Crystal record: SrSeS (Cmcm)

This crystal was modelled from BaSeS (Cmcm) by replacing Ba by Sr.

Method
HSE06+D3: hybrid DFT (VASP), gave the structure
r2SCAN+D3(BJ): meta-GGA DFT (VASP), relaxed for itself

Computing times, on virtual CPUs of a shared Intel Xeon server
Method | k-points | One run
HSE06+D3 (VASP) | 4×4×4 | not given
r2SCAN+D3(BJ) (VASP) | 9×9×9 | not given
GLLB-SC (GPAW) | 9×9×9 | 18 min on 2 CPUs
HSEsol (VASP) | 5×5×5 | not given
One run is the wall time to compute the 6-atom cell from scratch, at fixed geometry with those k-points, plus any analysis of its bands, orbitals and charges, which differs between methods. Semilocal runs correct the energies, forces and stresses of HSE06+D3 (VASP) for a coarse k-mesh, and a single run's time leaves them out.

The formation energy's elemental references include the S8 molecule. HSE06+D3 (VASP): In tests on layered crystals, this functional mostly had a layer's own lattice within 1%, but put the layers 2 to 3% too far apart. The HSE06+D3 k-mesh is coarse, which can put its gap about 0.05 eV off.

Structure
The crystal is orthorhombic (Cmcm). Its primitive cell in JSON:
{"lattice_angstrom": [[0.0, 0.0, -4.0949], [-4.1039, 0.0, 0.0], [-2.0519, 9.858, 0.0]], "species": ["S", "S", "Se", "Se", "Sr", "Sr"], "fractional": [[0.75, 0.6846, 0.6308], [0.25, 0.3154, 0.3692], [0.75, 0.5691, 0.8617], [0.25, 0.4309, 0.1383], [0.75, 0.8623, 0.2754], [0.25, 0.1377, 0.7246]]}

Properties
Band gap (eV): HSE06+D3 gives 1.65, r2SCAN+D3(BJ) gives 0.91
Formation energy (eV/atom): r2SCAN+D3(BJ) gives −1.557
Volume per atom (Å³): HSE06+D3 gives 27.61, r2SCAN+D3(BJ) gives 27.12
Harmonic-mean electron mass (m_e): r2SCAN+D3(BJ) gives 0.561

In HSE06+D3 the gap is indirect; the conduction edge is mainly Se p and S p. Local-orbital LDA in the program SIESTA disagrees on the band gap, giving 0.00 eV. vdW-DF3-opt1 typically makes a semiconductor's gap 1.2 eV too narrow. VdW-DF3-opt1 in the program Quantum ESPRESSO disagrees on the band gap, giving 0.31 eV.

Stability
At 0 K, rev-vdW-DF2 in the program Quantum ESPRESSO finds it unstable, with imaginary vibration at the zone centre (down to 29i cm⁻¹).